Relaxed structures: SnGe

In SnGe, one Sn atom in 12 (site 2 of 3) was replaced by Ti, In or Sb. All runs used one cell of 24 atoms, in which the atoms and the lattice relaxed.

Ti substituting for Sn (site 2 of 3) in SnGe (P3m1), 1 in 12, relaxed in PBEsol:
{"group": "P3m1", "cell": {"a": 8.471, "c": 10.839}, "sites": [["Ge", "1a", 0, 0, 0.4812], ["Ge", "1b", "1/3", "2/3", 0.1647], ["Ge", "1c", "2/3", "1/3", 0.0833], ["Ge", "3d", 0.001, 0.5005, 0.4988], ["Ge", "3d", 0.167, 0.334, 0.1], ["Ge", "3d", 0.3393, 0.1696, 0.1623], ["Sn", "1b", "1/3", "2/3", 0.4097], ["Sn", "1c", "2/3", "1/3", 0.8382], ["Sn", "3d", 0.017, 0.5085, 0.7433], ["Sn", "3d", 0.1466, 0.2932, 0.8576], ["Sn", "3d", 0.3372, 0.1686, 0.408], ["Ti", "1a", 0, 0, 0.7129]]}

In substituting for Sn (site 2 of 3) in SnGe (P3m1), 1 in 12, relaxed in PBEsol:
{"group": "P3m1", "cell": {"a": 8.578, "c": 10.781}, "sites": [["Ge", "1a", 0, 0, 0.4872], ["Ge", "1b", "1/3", "2/3", 0.164], ["Ge", "1c", "2/3", "1/3", 0.0905], ["Ge", "3d", 0.0005, 0.5003, 0.4962], ["Ge", "3d", 0.1668, 0.3336, 0.0974], ["Ge", "3d", 0.3362, 0.1681, 0.1623], ["In", "1a", 0, 0, 0.7264], ["Sn", "1b", "1/3", "2/3", 0.4108], ["Sn", "1c", "2/3", "1/3", 0.8445], ["Sn", "3d", 0.006, 0.503, 0.7412], ["Sn", "3d", 0.1615, 0.323, 0.8525], ["Sn", "3d", 0.3353, 0.1676, 0.4092]]}

Sb substituting for Sn (site 2 of 3) in SnGe (P3m1), 1 in 12, relaxed in PBEsol:
{"group": "P3m1", "cell": {"a": 8.673, "c": 10.69}, "sites": [["Ge", "1a", 0, 0, 0.4918], ["Ge", "1b", "1/3", "2/3", 0.1586], ["Ge", "1c", "2/3", "1/3", 0.0998], ["Ge", "3d", 0.0008, 0.5004, 0.4915], ["Ge", "3d", 0.1658, 0.3317, 0.0974], ["Ge", "3d", 0.3326, 0.1663, 0.1617], ["Sb", "1a", 0, 0, 0.7435], ["Sn", "1b", "1/3", "2/3", 0.4081], ["Sn", "1c", "2/3", "1/3", 0.8521], ["Sn", "3d", 0.1709, 0.3418, 0.8489], ["Sn", "3d", 0.3346, 0.1673, 0.4107], ["Sn", "3d", 0.5028, 0.0056, 0.7383]]}
